Relaxed structures: LaAg4Zn

In LaAg4Zn, one Ag atom in 16 was replaced by Li, Ni or Au. All runs used one cell of 24 atoms, in which the atoms and the lattice relaxed.

LaAg4Zn (F-43m), relaxed in r2SCAN:
{"group": "F-43m", "cell": {"a": 7.885}, "sites": [["Ag", "16e", 0.124, 0.124, 0.624], ["La", "4a", 0, 0, 0], ["Zn", "4c", 0.25, 0.25, 0.25]]}

LaAg4Zn (F-43m), relaxed in r2SCAN+rVV10:
{"group": "F-43m", "cell": {"a": 7.836}, "sites": [["Ag", "16e", 0.124, 0.124, 0.624], ["La", "4a", 0, 0, 0], ["Zn", "4c", 0.25, 0.25, 0.25]]}

LaAg4Zn (F-43m), relaxed in HSE06:
{"group": "F-43m", "cell": {"a": 7.941}, "sites": [["Ag", "16e", 0.124, 0.124, 0.624], ["La", "4a", 0, 0, 0], ["Zn", "4c", 0.25, 0.25, 0.25]]}

Li substituting for Ag in LaAg4Zn (F-43m), 1 in 16, relaxed in r2SCAN:
{"group": "R3m", "cell": {"a": 11.175, "c": 13.495}, "sites": [["Ag", "9b", 0.0013, 0.5006, 0.6228], ["Ag", "9b", 0.0839, 0.1678, 0.7833], ["Ag", "9b", 0.1655, 0.0827, 0.4683], ["Ag", "18c", 0.085, 0.4169, 0.7908], ["La", "3a", 0, 0, 0.9925], ["La", "9b", 0.0108, 0.5054, 0.0036], ["Li", "3a", 0, 0, 0.6236], ["Zn", "3a", 0, 0, 0.2407], ["Zn", "9b", 0.0135, 0.5068, 0.2548]]}

Li substituting for Ag in LaAg4Zn (F-43m), 1 in 16, relaxed in PBEsol:
{"group": "R3m", "cell": {"a": 11.038, "c": 13.34}, "sites": [["Ag", "9b", 0.0009, 0.5005, 0.6232], ["Ag", "9b", 0.0838, 0.1676, 0.7837], ["Ag", "9b", 0.1654, 0.0827, 0.468], ["Ag", "18c", 0.0847, 0.4167, 0.7909], ["La", "3a", 0, 0, 0.9928], ["La", "9b", 0.0104, 0.5052, 0.0034], ["Li", "3a", 0, 0, 0.6239], ["Zn", "3a", 0, 0, 0.2411], ["Zn", "9b", 0.0118, 0.5059, 0.254]]}

Li substituting for Ag in LaAg4Zn (F-43m), 1 in 16, relaxed in r2SCAN+rVV10:
{"group": "R3m", "cell": {"a": 11.105, "c": 13.411}, "sites": [["Ag", "9b", 0.0011, 0.5006, 0.6229], ["Ag", "9b", 0.0839, 0.1677, 0.7835], ["Ag", "9b", 0.1653, 0.0827, 0.468], ["Ag", "18c", 0.0849, 0.4168, 0.7909], ["La", "3a", 0, 0, 0.9929], ["La", "9b", 0.0102, 0.5051, 0.0034], ["Li", "3a", 0, 0, 0.6236], ["Zn", "3a", 0, 0, 0.2417], ["Zn", "9b", 0.0118, 0.5059, 0.2544]]}

Li substituting for Ag in LaAg4Zn (F-43m), 1 in 16, relaxed in HSE06:
{"group": "R3m", "cell": {"a": 11.258, "c": 13.578}, "sites": [["Ag", "9b", 0.0005, 0.5002, 0.6229], ["Ag", "9b", 0.0838, 0.1676, 0.7837], ["Ag", "9b", 0.1655, 0.0827, 0.4684], ["Ag", "18c", 0.0848, 0.4166, 0.7905], ["La", "3a", 0, 0, 0.9928], ["La", "9b", 0.0113, 0.5056, 0.0035], ["Li", "3a", 0, 0, 0.6236], ["Zn", "3a", 0, 0, 0.2422], ["Zn", "9b", 0.0106, 0.5053, 0.2542]]}

Ni substituting for Ag in LaAg4Zn (F-43m), 1 in 16, relaxed in r2SCAN:
{"group": "R3m", "cell": {"a": 11.133, "c": 13.447}, "sites": [["Ag", "9b", 0.0839, 0.1677, 0.7838], ["Ag", "9b", 0.1643, 0.0821, 0.4657], ["Ag", "9b", 0.1667, 0.3334, 0.9566], ["Ag", "18c", 0.0847, 0.4169, 0.7914], ["La", "3a", 0, 0, 0.9946], ["La", "9b", 0.1673, 0.3346, 0.3348], ["Ni", "3a", 0, 0, 0.6239], ["Zn", "3a", 0, 0, 0.2477], ["Zn", "9b", 0.0202, 0.5101, 0.2543]]}

Ni substituting for Ag in LaAg4Zn (F-43m), 1 in 16, relaxed in PBEsol:
{"group": "R3m", "cell": {"a": 11.009, "c": 13.27}, "sites": [["Ag", "9b", 0.0838, 0.1675, 0.7843], ["Ag", "9b", 0.1644, 0.0822, 0.4653], ["Ag", "9b", 0.1668, 0.3337, 0.9567], ["Ag", "18c", 0.0844, 0.4167, 0.7912], ["La", "3a", 0, 0, 0.9952], ["La", "9b", 0.1674, 0.3348, 0.3346], ["Ni", "3a", 0, 0, 0.624], ["Zn", "3a", 0, 0, 0.2491], ["Zn", "9b", 0.0173, 0.5086, 0.2539]]}

Ni substituting for Ag in LaAg4Zn (F-43m), 1 in 16, relaxed in r2SCAN+rVV10:
{"group": "R3m", "cell": {"a": 11.066, "c": 13.359}, "sites": [["Ag", "9b", 0.0838, 0.1676, 0.7841], ["Ag", "9b", 0.1642, 0.0821, 0.4654], ["Ag", "9b", 0.1667, 0.3334, 0.9566], ["Ag", "18c", 0.0846, 0.4168, 0.7914], ["La", "3a", 0, 0, 0.9949], ["La", "9b", 0.1674, 0.3348, 0.3347], ["Ni", "3a", 0, 0, 0.6238], ["Zn", "3a", 0, 0, 0.2486], ["Zn", "9b", 0.0179, 0.5089, 0.254]]}

Ni substituting for Ag in LaAg4Zn (F-43m), 1 in 16, relaxed in HSE06:
{"group": "R3m", "cell": {"a": 11.188, "c": 13.591}, "sites": [["Ag", "9b", 0.0837, 0.1675, 0.7856], ["Ag", "9b", 0.1637, 0.0819, 0.465], ["Ag", "9b", 0.1672, 0.3345, 0.9569], ["Ag", "18c", 0.0843, 0.4166, 0.7916], ["La", "3a", 0, 0, 0.9957], ["La", "9b", 0.1693, 0.3385, 0.3338], ["Ni", "3a", 0, 0, 0.6245], ["Zn", "3a", 0, 0, 0.2493], ["Zn", "9b", 0.0143, 0.5072, 0.2523]]}

Au substituting for Ag in LaAg4Zn (F-43m), 1 in 16, relaxed in r2SCAN:
{"group": "R3m", "cell": {"a": 11.133, "c": 13.71}, "sites": [["Ag", "9b", 0.0019, 0.501, 0.3755], ["Ag", "9b", 0.0824, 0.1648, 0.5432], ["Ag", "9b", 0.1675, 0.0838, 0.2045], ["Ag", "18c", 0.0013, 0.2514, 0.8746], ["Au", "3a", 0, 0, 0.3756], ["La", "3a", 0, 0, 0.9964], ["La", "9b", 0.0066, 0.5033, 0.0017], ["Zn", "3a", 0, 0, 0.7458], ["Zn", "9b", 0.0081, 0.504, 0.7533]]}

Au substituting for Ag in LaAg4Zn (F-43m), 1 in 16, relaxed in PBEsol:
{"group": "R3m", "cell": {"a": 11.007, "c": 13.532}, "sites": [["Ag", "9b", 0.0013, 0.5007, 0.3756], ["Ag", "9b", 0.0825, 0.1651, 0.543], ["Ag", "9b", 0.1676, 0.0838, 0.2055], ["Ag", "18c", 0.0012, 0.251, 0.8746], ["Au", "3a", 0, 0, 0.3757], ["La", "3a", 0, 0, 0.9971], ["La", "9b", 0.0053, 0.5027, 0.0014], ["Zn", "3a", 0, 0, 0.7464], ["Zn", "9b", 0.0062, 0.5031, 0.7522]]}

Au substituting for Ag in LaAg4Zn (F-43m), 1 in 16, relaxed in r2SCAN+rVV10:
{"group": "R3m", "cell": {"a": 11.066, "c": 13.621}, "sites": [["Ag", "9b", 0.0017, 0.5008, 0.3756], ["Ag", "9b", 0.0824, 0.1649, 0.5432], ["Ag", "9b", 0.1676, 0.0838, 0.2049], ["Ag", "18c", 0.0012, 0.2512, 0.8746], ["Au", "3a", 0, 0, 0.3756], ["La", "3a", 0, 0, 0.9968], ["La", "9b", 0.0059, 0.5029, 0.0015], ["Zn", "3a", 0, 0, 0.7464], ["Zn", "9b", 0.007, 0.5035, 0.7527]]}

Au substituting for Ag in LaAg4Zn (F-43m), 1 in 16, relaxed in HSE06:
{"group": "R3m", "cell": {"a": 11.208, "c": 13.795}, "sites": [["Ag", "9b", 0.0013, 0.5006, 0.3756], ["Ag", "9b", 0.0824, 0.1648, 0.5429], ["Ag", "9b", 0.1678, 0.0839, 0.2056], ["Ag", "18c", 0.0012, 0.251, 0.8745], ["Au", "3a", 0, 0, 0.3756], ["La", "3a", 0, 0, 0.9972], ["La", "9b", 0.0065, 0.5033, 0.0015], ["Zn", "3a", 0, 0, 0.7473], ["Zn", "9b", 0.0054, 0.5027, 0.752]]}
